Computed properties of Sb8TeSe4S7 (Pm)

Sb8TeSe4S7 was modelled from Sb2Se3 (Pnma) by replacing 58.3% of the Se by S in an ordered pattern, then replacing 20% of the Se by Te in an ordered pattern.

Method
The geometry is from PBE+D3(BJ) (VASP, 370 eV cutoff) under symmetry constraints. Single-point runs followed with the hybrid HSE06@PBE (GPAW).

Computing times, on virtual CPUs of a shared server
Method | k-points | One run
PBE+D3(BJ) (VASP) | 2×6×2 | not given
r2SCAN+rVV10 (VASP) | 2×6×2 | not given
HSE06@PBE (GPAW) | 1×3×1 | 2 min on 4 CPUs
One run is the wall time to compute the 20-atom cell from scratch, at fixed geometry with those k-points, plus any analysis of its bands, orbitals and charges, which differs between methods.

The HSE06@PBE k-mesh misses a band edge, which was reached by a step of 0.11 eV along the PBE+D3(BJ) bands. Spin-orbit coupling is left out of the properties listed below, though the crystal holds Te. The formation energy's elemental references include the S8 molecule. In PBE+D3(BJ), the conduction edge lies off the points of symmetry and was only roughly located, which at times puts the electron mass 10% or more off.

Structure
The crystal is monoclinic (Pm). Its primitive cell in POSCAR format:
Sb8TeSe4S7
1.0
-0.0079 0 -11.0619
0 3.9158 0
11.6282 0 0.0072
S Te Se Sb
7 1 4 8
Direct
0.8784 0.75 0.9564
0.1355 0.25 0.0364
0.3713 0.25 0.5496
0.626 0.75 0.4586
0.9417 0.75 0.6217
0.0568 0.25 0.3844
0.4423 0.25 0.8726
0.8042 0.25 0.2268
0.1937 0.75 0.7737
0.3024 0.75 0.2868
0.694 0.25 0.7197
0.5499 0.75 0.1223
0.9836 0.75 0.147
0.0308 0.25 0.8458
0.4669 0.25 0.3557
0.5276 0.75 0.6522
0.6719 0.25 0.0116
0.3277 0.75 0.9699
0.1683 0.75 0.4829
0.8271 0.25 0.5257

Properties
Band gap (eV): PBE+D3(BJ) gives 0.75, HSE06@PBE gives 1.19
Formation energy (eV/atom): PBE+D3(BJ) gives −0.310
Volume per atom (Å³): PBE+D3(BJ) gives 25.18
Harmonic-mean electron mass (m_e): PBE+D3(BJ) gives 0.316

In PBE+D3(BJ) the gap is indirect; the valence edge is mainly Se p, S p and Te p.